Relaxed structures: Ti3AlB

A uniaxial stress strained Ti3AlB along [110]. Positive strain is tensile. Indices refer to the conventional cell of the ordered crystal (Pm-3m). The atoms and the rest of the lattice relaxed, so that the only stress is the imposed one.

Ti3AlB (Pm-3m), -1.2% uniaxial strain along [110], relaxed in PBE (VASP):
{"group": "Cmmm", "cell": {"a": 5.965, "b": 6.064, "c": 4.274}, "sites": [["Al", "2a", 0, 0, 0], ["B", "2c", 0, 0.5, 0.5], ["Ti", "2b", 0, 0.5, 0], ["Ti", "4f", 0.25, 0.25, 0.5]]}

Ti3AlB (Pm-3m), -2.4% uniaxial strain along [110], relaxed in PBE (VASP):
{"group": "Cmmm", "cell": {"a": 5.893, "b": 6.091, "c": 4.278}, "sites": [["Al", "2a", 0, 0, 0], ["B", "2c", 0, 0.5, 0.5], ["Ti", "2b", 0, 0.5, 0], ["Ti", "4f", 0.25, 0.25, 0.5]]}

Ti3AlB (Pm-3m), -3.6% uniaxial strain along [110], relaxed in PBE (VASP):
{"group": "Cmmm", "cell": {"a": 5.82, "b": 6.12, "c": 4.282}, "sites": [["Al", "2a", 0, 0, 0], ["B", "2c", 0, 0.5, 0.5], ["Ti", "2b", 0, 0.5, 0], ["Ti", "4f", 0.25, 0.25, 0.5]]}

Ti3AlB (Pm-3m), -3.6% uniaxial strain along [110], other dimensions held, relaxed in PBE (VASP):
{"group": "Cmmm", "cell": {"a": 5.82, "b": 6.038, "c": 4.269}, "sites": [["Al", "2a", 0, 0, 0], ["B", "2c", 0, 0.5, 0.5], ["Ti", "2b", 0, 0.5, 0], ["Ti", "4f", 0.25, 0.25, 0.5]]}
